Crystal record: La6In2GaGe (F222)

This crystal was built from La3InGa (Fmmm) by replacing 50% of the Ga by Ge in an ordered pattern.

Method
Our DFT code relaxed the cell in r2SCAN, with our DFT code's soft PAW datasets, plane waves to 500 eV, Gaussian smearing of 0.1 eV. That geometry also served for the hybrid HSE06 (our DFT code). A copy was also relaxed with PBEsol (our DFT code) and the machine-learned potential PET-MAD-S 1.6.

Computing times, on virtual CPUs of a shared AMD EPYC server
Method | k-points | One run
r2SCAN (our DFT code) | 6×6×6 | 2.9 min on 1 CPU
r2SCAN (VASP) | 6×6×6 | not given
PBEsol (our DFT code) | 6×6×6 | 2.3 min on 1 CPU
OFR2 (VASP) | 6×6×6 | not given
LAK (VASP) | 6×6×6 | not given
HSE06 (our DFT code) | 6×6×6 | 2.9 min on 12 CPUs
HSE03 (our DFT code) | 6×6×6 | 2.3 min on 12 CPUs
PET-MAD-S 1.6 | n/a | under 1 s on 1 CPU
One run is the wall time to compute the 10-atom cell from scratch, at fixed geometry with those k-points, plus any analysis of its bands, orbitals and charges, which differs between methods.

HSE06 tends to make a metal's bands too wide and its moments too large, so a GGA is often nearer to measurement. The density of states is a broadened average over interpolated bands, and can be 20% or more from the value at the Fermi level itself.

Properties
Method | Formation energy (eV/atom) | Volume per atom (Å³) | Density of states within 0.4 eV of E_F (states/eV per atom)
r2SCAN | −0.635 | 30.19 | 0.77
HSE06 | n/a | n/a | 0.62
PBEsol | −0.537 | 28.69 | 0.87
PET-MAD-S 1.6 | −0.637 | 29.67 | n/a

It has no band gap in r2SCAN, and the states at the Fermi level are mainly La d. It has none in HSE06 or HSE03 either.

Stability
At 0 K, PBEsol finds it unstable, with imaginary vibration at the zone centre (down to 29i cm⁻¹).

Structure
The crystal is orthorhombic (F222). Its primitive cell in POSCAR format:
La6In2GaGe
1.0
0 4.8545 8.4691
3.6717 0 8.4691
3.6717 4.8545 0
Ge Ga In La
1 1 2 6
Direct
0.25 0.25 0.25
0.75 0.75 0.75
0.8044 0.1956 0.1956
0.1956 0.8044 0.8044
0.1917 0.1917 0.8083
0.8083 0.8083 0.1917
0.602 0.2014 0.7998
0.3967 0.7998 0.2014
0.2014 0.602 0.3967
0.7998 0.3967 0.602